Relaxed structures: NbWCr2N2

The Nb and W atoms of NbWCr2N2 were arranged in different patterns on the sites that they share. All patterns used one cell of 12 atoms with 4 of these sites, and the atoms and the lattice relaxed.

NbWCr2N2 (P4/nmm), P4/nmm order with 50% unlike pairs, relaxed in PBE:
{"group": "P4/nmm", "origin": 2, "cell": {"a": 2.998, "c": 14.674}, "sites": [["Cr", "2c", 0.25, 0.25, 0.4537], ["Cr", "2c", 0.25, 0.25, 0.9561], ["N", "2c", 0.25, 0.25, 0.3188], ["N", "2c", 0.25, 0.25, 0.815], ["Nb", "2c", 0.25, 0.25, 0.1618], ["W", "2c", 0.25, 0.25, 0.66]]}

NbWCr2N2 (P4/nmm), P4/nmm order with 0% unlike pairs, relaxed in PBE:
{"group": "P4/nmm", "origin": 2, "cell": {"a": 2.997, "c": 14.683}, "sites": [["Cr", "2c", 0.25, 0.25, 0.2026], ["Cr", "2c", 0.25, 0.25, 0.7073], ["N", "2c", 0.25, 0.25, 0.0641], ["N", "2c", 0.25, 0.25, 0.5694], ["Nb", "2c", 0.25, 0.25, 0.4112], ["W", "2c", 0.25, 0.25, 0.9099]]}
